Relaxed structures: KMgBiH6

In KMgBiH6, every K atom was replaced by In or Cs. Each began in the structure of KMgBiH6, and the atoms and the lattice relaxed within its symmetry.

KMgBiH6 (P3m1), relaxed in WC (Quantum ESPRESSO):
{"group": "P3m1", "cell": {"a": 5.987, "c": 4.237}, "sites": [["Bi", "1b", "1/3", "2/3", 0.5754], ["H", "3d", 0.1911, 0.3822, 0.3025], ["H", "3d", 0.3458, 0.1729, 0.8002], ["K", "1c", "2/3", "1/3", 0.2741], ["Mg", "1a", 0, 0, 0.8424]]}

KMgBiH6 (P3m1), relaxed in r2SCAN+D3(BJ) (GPAW):
{"group": "P3m1", "cell": {"a": 6.091, "c": 4.276}, "sites": [["Bi", "1b", "1/3", "2/3", 0.5702], ["H", "3d", 0.195, 0.39, 0.3075], ["H", "3d", 0.3381, 0.169, 0.802], ["K", "1c", "2/3", "1/3", 0.2725], ["Mg", "1a", 0, 0, 0.8289]]}

InMgBiH6 (P3m1), unstable to distortion according to a learned potential, relaxed in PBEsol (VASP):
{"group": "P3m1", "cell": {"a": 5.598, "c": 4.514}, "sites": [["Bi", "1b", "1/3", "2/3", 0.5389], ["H", "3d", 0.1762, 0.3524, 0.289], ["H", "3d", 0.3513, 0.1756, 0.8252], ["In", "1c", "2/3", "1/3", 0.1227], ["Mg", "1a", 0, 0, 0.9958]]}

InMgBiH6 (P3m1), unstable to distortion according to a learned potential, relaxed in WC (Quantum ESPRESSO):
{"group": "P3m1", "cell": {"a": 5.61, "c": 4.485}, "sites": [["Bi", "1b", "1/3", "2/3", 0.5409], ["H", "3d", 0.1759, 0.3517, 0.29], ["H", "3d", 0.3506, 0.1753, 0.8238], ["In", "1c", "2/3", "1/3", 0.1214], ["Mg", "1a", 0, 0, 0.9963]]}

CsMgBiH6 (P3m1), unstable to distortion according to a learned potential, relaxed in PBEsol (VASP):
{"group": "P3m1", "cell": {"a": 6.442, "c": 4.57}, "sites": [["Bi", "1b", "1/3", "2/3", 0.5785], ["Cs", "1c", "2/3", "1/3", 0.2689], ["H", "3d", 0.2022, 0.4044, 0.3326], ["H", "3d", 0.3223, 0.1612, 0.7888], ["Mg", "1a", 0, 0, 0.7883]]}

CsMgBiH6 (P3m1), unstable to distortion according to a learned potential, relaxed in WC (Quantum ESPRESSO):
{"group": "P3m1", "cell": {"a": 6.423, "c": 4.561}, "sites": [["Bi", "1b", "1/3", "2/3", 0.579], ["Cs", "1c", "2/3", "1/3", 0.269], ["H", "3d", 0.2013, 0.4026, 0.3326], ["H", "3d", 0.3231, 0.1615, 0.7887], ["Mg", "1a", 0, 0, 0.7883]]}

CsMgBiH6 (P3m1), unstable to distortion according to a learned potential, relaxed in r2SCAN+D3(BJ) (GPAW):
{"group": "P3m1", "cell": {"a": 6.599, "c": 4.57}, "sites": [["Bi", "1b", "1/3", "2/3", 0.5697], ["Cs", "1c", "2/3", "1/3", 0.2709], ["H", "3d", 0.2062, 0.4123, 0.3291], ["H", "3d", 0.3124, 0.1562, 0.7924], ["Mg", "1a", 0, 0, 0.7949]]}
